Relaxed structures: Ba2CuZn

Films of Ba2CuZn with (11-20) faces were cut to different thicknesses. Each has the bulk's composition, and bare surfaces. The in-plane lattice was held at the bulk's, and all atoms relaxed.

Ba2CuZn (R3m), relaxed in PBEsol:
{"group": "R3m", "cell": {"a": 4.452, "c": 24.722}, "sites": [["Ba", "3a", 0, 0, 0.8307], ["Ba", "3a", 0, 0, 0.9991], ["Cu", "3a", 0, 0, 0.5816], ["Zn", "3a", 0, 0, 0.2482]]}

The (11-20) surface of Ba2CuZn (R3m), 4.5 Å film, relaxed in r2SCAN:
8
Lattice="8.9674 0.0551 0 -2.3279 7.4813 0 0 0 15.2252" pbc="T T F"
Ba 3.728 2.373 6.417
Ba 7.753 3.777 6.439
Zn 4.877 5.787 6.42
Cu 6.49 0.644 6.887
Cu 5.326 4.384 8.338
Zn 6.041 2.046 8.806
Ba 2.565 6.113 8.808
Ba 6.589 7.518 8.787

The (11-20) surface of Ba2CuZn (R3m), 4.5 Å film, relaxed in PBEsol:
8
Lattice="8.6479 0.0002 0 -2.29 7.3597 0 0 0 15.2252" pbc="T T F"
Zn 4.67 5.642 6.393
Ba 3.558 2.314 6.454
Ba 7.478 3.649 6.474
Cu 6.254 0.609 6.867
Cu 5.109 4.289 8.358
Zn 5.815 1.962 8.832
Ba 2.413 5.994 8.772
Ba 6.333 7.329 8.751

The (11-20) surface of Ba2CuZn (R3m), 6.7 Å film, relaxed in r2SCAN:
12
Lattice="8.9674 0.0551 0 -2.3279 7.4813 0 0 0 17.4504" pbc="T T F"
Ba 3.752 2.365 6.425
Ba 7.709 3.859 6.439
Zn 4.871 5.713 6.686
Cu 6.553 0.597 6.814
Ba 0.058 0.199 8.725
Zn 6.107 2.023 8.725
Cu 5.281 4.314 8.725
Ba 2.363 6.081 8.725
Cu 6.553 0.597 10.636
Zn 4.871 5.713 10.764
Ba 3.752 2.365 11.025
Ba 7.709 3.859 11.011

The (11-20) surface of Ba2CuZn (R3m), 6.7 Å film, relaxed in PBEsol:
12
Lattice="8.6479 0.0002 0 -2.29 7.3597 0 0 0 17.4504" pbc="T T F"
Ba 3.557 2.314 6.469
Ba 7.457 3.719 6.482
Zn 4.666 5.572 6.65
Cu 6.308 0.564 6.784
Ba 0.065 0.149 8.725
Zn 5.87 1.936 8.725
Cu 5.081 4.224 8.725
Ba 2.24 5.998 8.725
Cu 6.308 0.564 10.667
Zn 4.666 5.572 10.8
Ba 3.557 2.314 10.981
Ba 7.457 3.719 10.969

The (11-20) surface of Ba2CuZn (R3m), 8.9 Å film, relaxed in r2SCAN:
16
Lattice="8.9674 0.0551 0 -2.3279 7.4813 0 0 0 19.6756" pbc="T T F"
Ba 3.756 2.432 6.422
Ba 7.716 3.736 6.429
Zn 4.906 5.727 6.581
Cu 6.518 0.605 6.784
Cu 5.333 4.371 8.639
Ba 0.009 0.088 8.729
Ba 2.426 6.187 8.713
Zn 6.067 1.959 8.771
Ba -1.155 3.828 10.946
Zn 4.903 5.7 10.905
Cu 6.496 0.631 11.037
Ba 3.59 2.446 10.962
Cu 5.354 4.345 12.892
Zn 6.07 1.986 13.094
Ba 6.552 7.477 13.246
Ba 2.592 6.172 13.254

The (11-20) surface of Ba2CuZn (R3m), 8.9 Å film, relaxed in PBEsol:
16
Lattice="8.6479 0.0002 0 -2.29 7.3597 0 0 0 19.6756" pbc="T T F"
Ba 3.569 2.356 6.495
Ba 7.456 3.627 6.506
Zn 4.691 5.587 6.586
Cu 6.279 0.571 6.792
Ba 0.036 0.073 8.735
Cu 5.111 4.264 8.658
Ba 2.279 6.071 8.727
Zn 5.849 1.88 8.799
Ba 3.424 2.391 10.948
Ba -1.109 3.753 10.941
Zn 4.704 5.56 10.877
Cu 6.256 0.584 11.018
Cu 5.134 4.251 12.884
Zn 5.836 1.907 13.09
Ba 2.424 6.036 13.18
Ba 6.311 7.307 13.17
